Au4In3Sn3Sb2 (R3m)

The starting structure is that of AuIn2 (Fm-3m), with 1/4 of the In replaced by Sb and 3/8 of the In replaced by Sn in one ordered arrangement.

Method
r2SCAN: meta-GGA DFT (our DFT code), gave the structure
PBEsol: plane-wave DFT (our DFT code), relaxed for itself
PET-OMAD-S: machine-learned potential, relaxed for itself

Computing times, on virtual CPUs of a shared AMD EPYC server
Method | k-points | One run
r2SCAN (our DFT code) | 8×8×8 | 3 min on 2 CPUs
r2SCAN (VASP) | 8×8×8 | not given
PBEsol (our DFT code) | 8×8×8 | 3.3 min on 1 CPU
OFR2 (VASP) | 8×8×8 | not given
r2SCAN+SOC (our DFT code) | 8×8×8 | 5 min on 6 CPUs
HSE06 (our DFT code) | 8×8×8 | 2.5 min on 16 CPUs
PET-OMAD-S | n/a | under 1 s on 1 CPU
One run is the wall time to compute the 12-atom cell from scratch, at fixed geometry with those k-points, plus any analysis of its bands, orbitals and charges, which differs between methods.

The density of states is a broadened average over interpolated bands, and can be 20% or more from the value at the Fermi level itself. The k-mesh alone can make changes of about 3% in the density of states, so its trend here is hardly resolved.

Properties
Formation energy (eV/atom): r2SCAN gives −0.095, PBEsol gives −0.135, PET-OMAD-S gives −0.141
Volume per atom (Å³): r2SCAN gives 25.08, PBEsol gives 24.54, PET-OMAD-S gives 24.55
Density of states within 0.4 eV of E_F (states/eV per atom): r2SCAN gives 0.41, PBEsol gives 0.43

It has no band gap in r2SCAN. It has none in HSE06 either.

Stability
At 0 K, PET-OMAD-S finds almost no stiffness against one strain.

Structure
The crystal is trigonal (R3m). Its primitive cell in fractional coordinates:
a, b, c = 4.653, 4.653, 16.279 Å; α, β, γ = 90°, 98.22°, 120°
In 0.1222 0.5611 0.6833
In 0.8791 0.4395 0.3186
In 0.6218 0.8109 0.4326
Sn 0.8733 0.9366 0.8099
Sn 0.6215 0.3108 0.9323
Sn 0.1287 0.0644 0.1931
Sb 0.3773 0.1887 0.566
Sb 0.3788 0.6894 0.0682
Au 0.9967 0.9984 0.9951
Au 0.4989 0.2495 0.7484
Au 0.9971 0.4985 0.4956
Au 0.5046 0.7523 0.2569